Relaxed structures: InGaSSe

One point defect at a time was put into InGaSSe: Se-on-S antisite (next to 3 In); Se vacancy (next to 3 Ga); In vacancy (next to 1 Ga and 3 S). The perfect cell has 32 atoms. Its lattice was held, and the atoms relaxed.

A neutral Se-on-S antisite (next to 3 In) in InGaSSe (P3m1), 32-atom cell, relaxed in PBE+D3(BJ):
{"group": "P3m1", "cell": {"a": 7.622, "c": 16.031}, "sites": [["Ga", "1a", 0, 0, 0.9155], ["Ga", "1b", "1/3", "2/3", 0.4131], ["Ga", "3d", 0.3338, 0.1669, 0.4124], ["Ga", "3d", 0.5005, 0.001, 0.9156], ["In", "1a", 0, 0, 0.0786], ["In", "1b", "1/3", "2/3", 0.5771], ["In", "3d", 0.3354, 0.1677, 0.5762], ["In", "3d", 0.5003, 0.0007, 0.0788], ["S", "1a", 0, 0, 0.3513], ["S", "3d", 0.0004, 0.5002, 0.3511], ["S", "3d", 0.5002, 0.0004, 0.6531], ["Se", "1a", 0, 0, 0.6635], ["Se", "1c", "2/3", "1/3", 0.1671], ["Se", "1c", "2/3", "1/3", 0.8425], ["Se", "3d", 0.1667, 0.3333, 0.1664], ["Se", "3d", 0.167, 0.3341, 0.8435]]}

A neutral Se vacancy (next to 3 Ga) in InGaSSe (P3m1), 32-atom cell, relaxed in PBE+D3(BJ):
{"group": "P3m1", "cell": {"a": 7.622, "c": 16.031}, "sites": [["Ga", "1b", "1/3", "2/3", 0.9104], ["Ga", "1c", "2/3", "1/3", 0.4169], ["Ga", "3d", 0.1667, 0.3333, 0.415], ["Ga", "3d", 0.3086, 0.1543, 0.9114], ["In", "1b", "1/3", "2/3", 0.0736], ["In", "1c", "2/3", "1/3", 0.5817], ["In", "3d", 0.1666, 0.3332, 0.5791], ["In", "3d", 0.3284, 0.1642, 0.0775], ["S", "1b", "1/3", "2/3", 0.3534], ["S", "1b", "1/3", "2/3", 0.6554], ["S", "3d", 0.3308, 0.1654, 0.6569], ["S", "3d", 0.3347, 0.1673, 0.354], ["Se", "1a", 0, 0, 0.1695], ["Se", "3d", 0.0019, 0.5009, 0.1634], ["Se", "3d", 0.5013, 0.0026, 0.8418]]}

A neutral In vacancy (next to 1 Ga and 3 S) in InGaSSe (P3m1), 32-atom cell, spin-polarized, relaxed in PBE+D3(BJ):
{"group": "P3m1", "cell": {"a": 7.622, "c": 16.031}, "sites": [["Ga", "1a", 0, 0, 0.3729], ["Ga", "1c", "2/3", "1/3", 0.9102], ["Ga", "3d", 0.1677, 0.3354, 0.9099], ["Ga", "3d", 0.5084, 0.0167, 0.4295], ["In", "1c", "2/3", "1/3", 0.0745], ["In", "3d", 0.0114, 0.5057, 0.5963], ["In", "3d", 0.1675, 0.3351, 0.0739], ["S", "1c", "2/3", "1/3", 0.3551], ["S", "1c", "2/3", "1/3", 0.6617], ["S", "3d", 0.1486, 0.2972, 0.6459], ["S", "3d", 0.17, 0.3401, 0.3594], ["Se", "1b", "1/3", "2/3", 0.1634], ["Se", "1b", "1/3", "2/3", 0.8362], ["Se", "3d", 0.3324, 0.1662, 0.1622], ["Se", "3d", 0.3329, 0.1665, 0.8389]]}
